Relaxed structures: BaLa2Se3

Shear strain was applied to BaLa2Se3 between [11-20] and [0001]. The strain is the decrease of the right angle between them, in hundredths of a radian. Indices refer to the conventional cell of the ordered crystal (P-3m1). Only the atoms relaxed in the strained cells.

BaLa2Se3 (P-3m1), +1.2% shear strain between [11-20] and [0001], relaxed in r2SCAN:
{"group": "P-1", "cell": {"a": 4.407, "b": 4.407, "c": 10.969, "alpha": 90.34, "beta": 90.34, "gamma": 120.0}, "sites": [["Ba", "1a", 0, 0, 0], ["La", "2i", 0.3324, 0.6657, 0.3468], ["Se", "1b", 0, 0, 0.5], ["Se", "2i", 0.3345, 0.6678, 0.8144]]}

BaLa2Se3 (P-3m1), +1.2% shear strain between [11-20] and [0001], relaxed in PBEsol:
{"group": "P-1", "cell": {"a": 4.337, "b": 4.337, "c": 10.828, "alpha": 90.34, "beta": 90.34, "gamma": 120.0}, "sites": [["Ba", "1a", 0, 0, 0], ["La", "2i", 0.3324, 0.6657, 0.3458], ["Se", "1b", 0, 0, 0.5], ["Se", "2i", 0.3346, 0.668, 0.8144]]}

BaLa2Se3 (P-3m1), +1.2% shear strain between [11-20] and [0001], relaxed in HSE06:
{"group": "P-1", "cell": {"a": 4.399, "b": 4.399, "c": 10.893, "alpha": 90.34, "beta": 90.34, "gamma": 120.0}, "sites": [["Ba", "1a", 0, 0, 0], ["La", "2i", 0.332, 0.6653, 0.35], ["Se", "1b", 0, 0, 0.5], ["Se", "2i", 0.3345, 0.6679, 0.8148]]}

BaLa2Se3 (P-3m1), +2.4% shear strain between [11-20] and [0001], relaxed in r2SCAN:
{"group": "P-1", "cell": {"a": 4.407, "b": 4.407, "c": 10.969, "alpha": 90.69, "beta": 90.69, "gamma": 120.0}, "sites": [["Ba", "1a", 0, 0, 0], ["La", "2i", 0.3314, 0.6646, 0.3469], ["Se", "1b", 0, 0, 0.5], ["Se", "2i", 0.3355, 0.6691, 0.8144]]}

BaLa2Se3 (P-3m1), +2.4% shear strain between [11-20] and [0001], relaxed in PBEsol:
{"group": "P-1", "cell": {"a": 4.337, "b": 4.337, "c": 10.828, "alpha": 90.69, "beta": 90.69, "gamma": 120.0}, "sites": [["Ba", "1a", 0, 0, 0], ["La", "2i", 0.3314, 0.6646, 0.3458], ["Se", "1b", 0, 0, 0.5], ["Se", "2i", 0.3358, 0.6693, 0.8143]]}

BaLa2Se3 (P-3m1), +2.4% shear strain between [11-20] and [0001], relaxed in HSE06:
{"group": "P-1", "cell": {"a": 4.399, "b": 4.399, "c": 10.894, "alpha": 90.69, "beta": 90.69, "gamma": 120.0}, "sites": [["Ba", "1a", 0, 0, 0], ["La", "2i", 0.3308, 0.664, 0.3501], ["Se", "1b", 0, 0, 0.5], ["Se", "2i", 0.3357, 0.6692, 0.8148]]}

BaLa2Se3 (P-3m1), +3.6% shear strain between [11-20] and [0001], relaxed in r2SCAN:
{"group": "P-1", "cell": {"a": 4.407, "b": 4.407, "c": 10.97, "alpha": 91.03, "beta": 91.03, "gamma": 119.99}, "sites": [["Ba", "1a", 0, 0, 0], ["La", "2i", 0.3305, 0.6635, 0.3469], ["Se", "1b", 0, 0, 0.5], ["Se", "2i", 0.3366, 0.6704, 0.8143]]}

BaLa2Se3 (P-3m1), +3.6% shear strain between [11-20] and [0001], relaxed in PBEsol:
{"group": "P-1", "cell": {"a": 4.337, "b": 4.337, "c": 10.829, "alpha": 91.03, "beta": 91.03, "gamma": 119.99}, "sites": [["Ba", "1a", 0, 0, 0], ["La", "2i", 0.3305, 0.6635, 0.3459], ["Se", "1b", 0, 0, 0.5], ["Se", "2i", 0.337, 0.6708, 0.8143]]}

BaLa2Se3 (P-3m1), +3.6% shear strain between [11-20] and [0001], relaxed in HSE06:
{"group": "P-1", "cell": {"a": 4.399, "b": 4.399, "c": 10.895, "alpha": 91.03, "beta": 91.03, "gamma": 119.99}, "sites": [["Ba", "1a", 0, 0, 0], ["La", "2i", 0.3295, 0.6625, 0.3501], ["Se", "1b", 0, 0, 0.5], ["Se", "2i", 0.3368, 0.6706, 0.8147]]}
